Magnetic moments of CaMn3Ir4O12 (Im-3)

The starting structure is that of CaCu3Ir4O12 (Im-3), with Cu replaced by Mn.

VASP relaxed the atoms and the lattice in PBE+U, with PBE PAW potentials (O, Ca_pv, Mn_pv, Ir), a 520 eV cutoff, Gaussian smearing of 0.05 eV, U = 3.9 eV on Mn d and 4×4×4 k-points along the computed cell's own vectors. r2SCAN was run once at that geometry, with no U, from the same starting spins. The spins are collinear and spin–orbit coupling is left out, so no moment has an orbital part. An atom's moment is the part within a sphere round it, so the atoms' moments needn't add up to the cell's. In a test, such moments on V to Ni lay typically 0.2 to 0.4 μB from measured ordered moments. In a test, a search of spin orders like the one below ended with antiparallel spins for three in four known antiferromagnets, and with parallel ones for seven in eight ferromagnets.

Computing times, on virtual CPUs of a shared Intel Xeon server
Method | k-points | Work | Runs | Total CPU time
PBE+U (VASP) | 4×4×4 | 1 cell of 20 atoms, relaxed | 4 | 66 min
r2SCAN (VASP) | 4×4×4 | 1 cell of 20 atoms, fixed geometry | 1 | 58 min
A total includes any relaxation, mostly from another method's geometry, and further runs for band edges, spin states, other properties or references, whose cells and meshes can differ.

A machine-learned potential finds that the relaxed structure, once disturbed, distorts and gains about 26 meV per atom or more. In a metal, r2SCAN tends to overstate moments. The PBE+U formation energy is against the pure elements, each relaxed by the same method but with no U on Mn. It includes the fitted corrections of Wang et al. (2021) that the Materials Project uses: −0.687 eV for each O and −1.668 eV for each Mn. In a test on known compounds, such values lay typically 0.05 eV per atom from measured enthalpies, and over 0.18 in one case of ten. It doesn't show whether the crystal is stable against other compounds.

Net spin moment of the 20-atom cell: PBE+U gives 11.01 μB, r2SCAN gives 11.00 μB
Formation energy: PBE+U gives −1.601 eV/atom
Volume: PBE+U gives 11.16 Å³ per atom

In PBE+U the state given has parallel spins, and no gap or one of under 0.1 eV. Its spins started with sizes of 5 μB on Mn and 1 μB on Ir. The crystal was first relaxed from a start with parallel spins, and one other pattern of signs was then tried at that geometry. The first state is the one given. The other had antiparallel spins that don't cancel, with a net moment of 2.99 μB for this cell, and lay 22 meV per atom of Mn above it. An order that wasn't tried may lie lower. The relaxation kept the symmetry of the atoms and their starting spins. Any distortions of under 0.02 Å were then averaged out.

The crystal is cubic (Im-3). Its 20-atom cell in POSCAR format:
CaMn3Ir4O12
1.0
-3.8219 3.8219 3.8219
3.8219 -3.8219 3.8219
3.8219 3.8219 -3.8219
O Ca Mn Ir
12 1 3 4
Direct
0.6932 0.8255 0.5186
0.6932 0.1745 0.8677
0.3068 0.8255 0.1323
0.3068 0.1745 0.4814
0.8255 0.5186 0.6932
0.1745 0.8677 0.6932
0.8255 0.1323 0.3068
0.1745 0.4814 0.3068
0.5186 0.6932 0.8255
0.8677 0.6932 0.1745
0.1323 0.3068 0.8255
0.4814 0.3068 0.1745
0 0 0
0.5 0 0.5
0 0.5 0.5
0.5 0.5 0
0 0 0.5
0.5 0 0
0 0.5 0
0.5 0.5 0.5

Spin moments in μB, in the same order of atoms:
PBE+U: −0.07 −0.07 −0.07 −0.07 −0.07 −0.07 −0.07 −0.07 −0.07 −0.07 −0.07 −0.07 0.02 4.22 4.22 4.22 −0.32 −0.32 −0.32 −0.32
r2SCAN: −0.04 −0.04 −0.04 −0.04 −0.04 −0.04 −0.04 −0.04 −0.04 −0.04 −0.04 −0.04 0.02 3.94 3.94 3.94 −0.22 −0.22 −0.22 −0.22